Crystal record: PrAg7O12 (Im-3)

This crystal was derived from LaCu7O12 (Im-3) by replacing Cu by Ag, then replacing La by Pr.

VASP relaxed the cell in r2SCAN, with PBE PAW potentials (O, Ag, Pr_3), a 520 eV cutoff, Gaussian smearing of 0.1 eV. That geometry also served for the hybrid HSE06 (VASP).

Computing times, on virtual CPUs of a shared Intel Xeon server
Method | k-points | One run
r2SCAN (VASP) | 6×6×6 | 2 min on 6 CPUs
OFR2 (VASP) | 6×6×6 | 1.7 min on 4 CPUs
HSE06 (VASP) | 6×6×6 | 73 min on 16 CPUs
One run is the wall time to compute the 20-atom cell from scratch, at fixed geometry with those k-points, plus any analysis of its bands, orbitals and charges, which differs between methods. HSE06 (VASP) takes its exact exchange from every second k-point along each axis.

r2SCAN: The 4f electrons are frozen in the core as in Pr3+, so there are no 4f levels or moments. HSE06: The 4f electrons are frozen in the core as in Pr3+, so there are no 4f levels or moments. HSE06 tends to make a metal's bands too wide and its moments too large, so a GGA is often nearer to measurement. The density of states is a broadened average over interpolated bands, and can be 20% or more from the value at the Fermi level itself. The k-mesh alone can make changes of about 3% in the density of states, so its trend here is hardly resolved.

Method | Formation energy (eV/atom) | Volume per atom (Å³) | Density of states within 0.4 eV of E_F (states/eV per atom)
r2SCAN | −0.563 | 12.10 | 0.31
HSE06 | n/a | n/a | 0.21

It has no band gap in r2SCAN, and the states at the Fermi level are mainly O p and Ag d. It has none in HSE06 either. The machine-learned potential SevenNet-l3i5 disagrees on the formation energy, giving −0.348 eV/atom.

At 0 K, the machine-learned potential SevenNet-l3i5 finds it unstable, with imaginary vibration at the zone centre (down to 113i cm⁻¹).

The crystal is cubic (Im-3). Its primitive cell in extended XYZ format, in Å:
20
Lattice="-3.9258 3.9258 3.9258 3.9258 -3.9258 3.9258 3.9258 3.9258 -3.9258" pbc="T T T"
O 5.486 1.312 0
O -1.56 2.614 3.926
O 1.56 2.614 3.926
O 2.366 1.312 0
O 2.614 3.926 -1.56
O 1.312 0 5.486
O 1.312 0 2.366
O 2.614 3.926 1.56
O 0 2.366 1.312
O 3.926 1.56 2.614
O 3.926 -1.56 2.614
O 0 5.486 1.312
Ag 0 0 3.926
Ag 0 3.926 0
Ag 3.926 0 0
Ag -1.963 1.963 1.963
Ag 1.963 1.963 1.963
Ag 1.963 -1.963 1.963
Ag 1.963 1.963 -1.963
Pr 0 0 0